Relaxed structures: GeSi5

In GeSi5, one Si atom in 40 (site 2 of 5) was replaced by B, P or As. All runs used one cell of 48 atoms, in which the atoms and the lattice relaxed.

GeSi5 (Pmma), relaxed in PBEsol (GPAW):
{"group": "Pmma", "cell": {"a": 3.872, "b": 3.88, "c": 16.419}, "sites": [["Ge", "2f", 0.25, 0.5, 0.0447], ["Si", "2e", 0.25, 0, 0.1299], ["Si", "2e", 0.25, 0, 0.4588], ["Si", "2e", 0.25, 0, 0.788], ["Si", "2f", 0.25, 0.5, 0.3766], ["Si", "2f", 0.25, 0.5, 0.7058]]}

B substituting for Si (site 2 of 5) in GeSi5 (Pmma), 1 in 40, relaxed in PBEsol (GPAW):
{"group": "Fmm2", "cell": {"a": 7.681, "b": 15.393, "c": 32.761}, "sites": [["B", "4a", 0, 0, 0.2467], ["Ge", "8b", 0.25, 0.25, 0.2905], ["Ge", "8d", 0.2249, 0, 0.2847], ["Ge", "16e", 0.2472, 0.121, 0.3327], ["Si", "4a", 0, 0, 0.0833], ["Si", "4a", 0, 0, 0.4185], ["Si", "4a", 0, 0, 0.5833], ["Si", "4a", 0, 0, 0.7482], ["Si", "4a", 0, 0, 0.9182], ["Si", "8b", 0.25, 0.25, 0.1267], ["Si", "8b", 0.25, 0.25, 0.4587], ["Si", "8c", 0, 0.1108, 0.2115], ["Si", "8c", 0, 0.1225, 0.8756], ["Si", "8c", 0, 0.1247, 0.3769], ["Si", "8c", 0, 0.1254, 0.5424], ["Si", "8c", 0, 0.1256, 0.7069], ["Si", "8c", 0, 0.1265, 0.0427], ["Si", "8c", 0, 0.2459, 0.2467], ["Si", "8c", 0, 0.2486, 0.9168], ["Si", "8c", 0, 0.2488, 0.5847], ["Si", "8d", 0.2495, 0, 0.96], ["Si", "8d", 0.2497, 0, 0.6249], ["Si", "16e", 0.2443, 0.1234, 0.1672], ["Si", "16e", 0.2498, 0.1259, 0.0008]]}

P substituting for Si (site 2 of 5) in GeSi5 (Pmma), 1 in 40, relaxed in PBEsol (GPAW):
{"group": "Fmm2", "cell": {"a": 7.758, "b": 15.48, "c": 32.702}, "sites": [["Ge", "8b", 0.25, 0.25, 0.29], ["Ge", "8d", 0.2474, 0, 0.79], ["Ge", "16e", 0.2478, 0.1255, 0.3348], ["P", "4a", 0, 0, 0.2472], ["Si", "4a", 0, 0, 0.0828], ["Si", "4a", 0, 0, 0.4192], ["Si", "4a", 0, 0, 0.5827], ["Si", "4a", 0, 0, 0.7457], ["Si", "4a", 0, 0, 0.9187], ["Si", "8b", 0.25, 0.25, 0.1249], ["Si", "8b", 0.25, 0.25, 0.4593], ["Si", "8c", 0, 0.1236, 0.877], ["Si", "8c", 0, 0.1237, 0.2066], ["Si", "8c", 0, 0.1247, 0.378], ["Si", "8c", 0, 0.1253, 0.542], ["Si", "8c", 0, 0.126, 0.0423], ["Si", "8c", 0, 0.1264, 0.706], ["Si", "8c", 0, 0.2491, 0.2476], ["Si", "8c", 0, 0.2492, 0.5837], ["Si", "8c", 0, 0.2492, 0.9181], ["Si", "8d", 0.2495, 0, 0.9601], ["Si", "8d", 0.2499, 0, 0.6236], ["Si", "16e", 0.2498, 0.1256, 0.001], ["Si", "16e", 0.2499, 0.1237, 0.1654]]}

As substituting for Si (site 2 of 5) in GeSi5 (Pmma), 1 in 40, relaxed in PBEsol (GPAW):
{"group": "Fmm2", "cell": {"a": 7.781, "b": 15.515, "c": 32.716}, "sites": [["As", "4a", 0, 0, 0.2477], ["Ge", "8b", 0.25, 0.25, 0.2899], ["Ge", "8d", 0.2386, 0, 0.7916], ["Ge", "16e", 0.2497, 0.1263, 0.3353], ["Si", "4a", 0, 0, 0.0829], ["Si", "4a", 0, 0, 0.419], ["Si", "4a", 0, 0, 0.5828], ["Si", "4a", 0, 0, 0.7459], ["Si", "4a", 0, 0, 0.9188], ["Si", "8b", 0.25, 0.25, 0.1241], ["Si", "8b", 0.25, 0.25, 0.4599], ["Si", "8c", 0, 0.1248, 0.378], ["Si", "8c", 0, 0.1249, 0.8778], ["Si", "8c", 0, 0.1251, 0.042], ["Si", "8c", 0, 0.1251, 0.5419], ["Si", "8c", 0, 0.1258, 0.7058], ["Si", "8c", 0, 0.128, 0.205], ["Si", "8c", 0, 0.2497, 0.7475], ["Si", "8c", 0, 0.2499, 0.5831], ["Si", "8c", 0, 0.25, 0.4189], ["Si", "8d", 0.2497, 0, 0.6236], ["Si", "8d", 0.2498, 0, 0.96], ["Si", "16e", 0.2489, 0.1245, 0.6648], ["Si", "16e", 0.2498, 0.1251, 0.001]]}
